Ru3ZnSi2 (P4/mmm)

The starting structure is a calculated one from the Alexandria database (agm003436161).

How was it computed?
The geometry is from r2SCAN (our DFT code, 500 eV cutoff) under symmetry constraints. Values from PBEsol (our DFT code) follow a separate relaxation.

Computing times, on virtual CPUs of a shared AMD EPYC server
Method | k-points | One run
r2SCAN (our DFT code) | 13×13×4 | 33 s on 1 CPU
PBEsol (our DFT code) | 13×13×4 | 24 s on 1 CPU
r2SCAN-L (VASP) | 13×13×4 | not given
SCAN (VASP) | 13×13×4 | not given
HSE06 (our DFT code) | 11×11×3 | 30 s on 4 CPUs
One run is the wall time to compute the 6-atom cell from scratch, at fixed geometry with those k-points, plus any analysis of its bands, orbitals and charges, which differs between methods.

The plasma energy is the unscreened one, from the bands' slopes on the Fermi surface, which was sampled on a fine grid of its own, and not on the k-mesh. It is not the plasmon's energy, which is shifted by transitions between bands. Among metals that have been measured, Drude fits to optical data mostly come within 10% of such values for simple and noble metals. They are up to about 40% lower for transition metals and their compounds, and lower still for strongly correlated ones. The mean over directions is a root mean square, and can be far from the value in any one direction: here the values in the basal plane and along c differ by a factor of up to 1.5. The product ρλ of resistivity and mean free path follows from the Fermi surface alone, which was sampled on a fine grid of its own, and not on the k-mesh. It assumes one mean free path λ for all electrons, and gives neither ρ nor λ by itself. The smaller it is, the less resistivity a thin film's or wire's surfaces add. As a guide to real films it is rough: among metals that have been measured, fits to resistivity against thickness match it for some, and are larger for most, at times tenfold. The mean over directions is a harmonic one, and can be far from the value in any one direction: here the values in the basal plane and along c differ by a factor of up to 2.2.

Where are the atoms?
The crystal is tetragonal (P4/mmm). Its primitive cell in JSON:
{"lattice_angstrom": [[2.9142, 0.0, 0.0], [0.0, 2.9142, 0.0], [0.0, 0.0, 8.9649]], "species": ["Si", "Si", "Zn", "Ru", "Ru", "Ru"], "fractional": [[0.5, 0.5, 0.1686], [0.5, 0.5, 0.8314], [0.5, 0.5, 0.5], [0.0, 0.0, 0.0], [0.0, 0.0, 0.3151], [0.0, 0.0, 0.6849]]}

What does the calculation predict?
Method | Formation energy (eV/atom) | Volume per atom (Å³) | Drude plasma energy (mean over directions), in eV | Resistivity times mean free path, ρλ (mean over directions), in 10⁻¹⁶ Ω m²
r2SCAN | −0.499 | 12.69 | 6.30 | 8.22
PBEsol | −0.517 | 12.60 | 6.21 | 7.84

It has no band gap in r2SCAN, and the states at the Fermi level are mainly Ru d. It has none in HSE06 either.

What is known of its stability?
At 0 K, PBEsol finds an imaginary vibration in a supercell of 192 atoms, which may only come from too few k-points.